Computed properties of Sc3GaO (Pm-3m)

The starting structure is a calculated one, made by putting other elements into a structure from the Materials Project or the Crystallography Open Database and relaxing it with the learned potential PET-OMat.

We optimised the atoms and lattice with plane-wave r2SCAN in our DFT code, keeping the symmetry. For comparison we relaxed it with PBEsol (our DFT code).

Computing times, on virtual CPUs of a shared AMD EPYC server
Method | k-points | One run
r2SCAN (our DFT code) | 9×9×9 | 17 s on 1 CPU
PBEsol (our DFT code) | 9×9×9 | 9.1 s on 1 CPU
r2SCAN-L (VASP) | 9×9×9 | not given
r2SCAN+rVV10 (our DFT code) | 9×9×9 | 10 s on 1 CPU
HSE06 (our DFT code) | 7×7×7 | 45 s on 2 CPUs
HISS+SOC (our DFT code) | 7×7×7 | 1.9 min on 8 CPUs
RPA@r2SCAN (VASP) | n/a | not given
One run is the wall time to compute the 5-atom cell from scratch, at fixed geometry with those k-points, plus any analysis of its bands, orbitals and charges, which differs between methods. The RPA's time for a cell covers about twenty starts of its program, on the primitive cell and several k-meshes, which count as one run.

The plasma energy is the unscreened one, from the bands' slopes on the Fermi surface, which was sampled on a fine grid of its own, and not on the k-mesh. It is not the plasmon's energy, which is shifted by transitions between bands. Among metals that have been measured, Drude fits to optical data mostly come within 10% of such values for simple and noble metals. They are up to about 40% lower for transition metals and their compounds, and lower still for strongly correlated ones. The resistivity is only the part that phonons cause in a perfect, ordered crystal, by the Boltzmann equation with harmonic phonons and no thermal expansion. ABINIT's is scaled to our DFT code's PBEsol plasma energy. In tests, half of 74 compounds measured 1.1 to 2 times r2SCAN's value, or 1.2 to 2.1 times PBEsol's, in part from their defects. A quarter measured more, carbides often several times as much, and a few about a third less than was computed. Oxides are less sure: in IrO₂, both functionals give only about a quarter of a clean crystal's value.

The crystal is cubic (Pm-3m). Its primitive cell in extended XYZ format, in Å:
5
Lattice="4.3365 0 0 0 4.3365 0 0 0 4.3365" pbc="T T T"
O 2.168 2.168 2.168
Sc 0 2.168 2.168
Sc 2.168 0 2.168
Sc 2.168 2.168 0
Ga 0 0 0

At 0 K, r2SCAN finds no imaginary vibration in a supercell of 135 atoms, though the machine-learned potential MACE-MPA-0 finds it unstable, with imaginary vibration in a supercell of 40 atoms (down to 72i cm⁻¹). The RPA's numerical error is about 5 meV per atom in a crystal with a clear gap and 15 in one without, or at times three times that, so it doesn't resolve smaller differences. In RPA@r2SCAN (VASP), at the r2SCAN geometry, this crystal's formation energy from the elements is −1.562 eV/atom.

Property | Method and value
Formation energy (eV/atom) | r2SCAN gives −1.663, PBEsol gives −1.621
Volume per atom (Å³) | r2SCAN gives 16.31, PBEsol gives 15.92
Resistivity from phonons at 300 K (mean over directions), in μΩ cm | r2SCAN gives 32.1, PBEsol gives 26.2
Drude plasma energy (mean over directions), in eV | r2SCAN gives 3.64, PBEsol gives 3.69

It has no band gap in r2SCAN, and the states at the Fermi level are mainly Sc d. It has none in HSE06 or HISS+SOC either.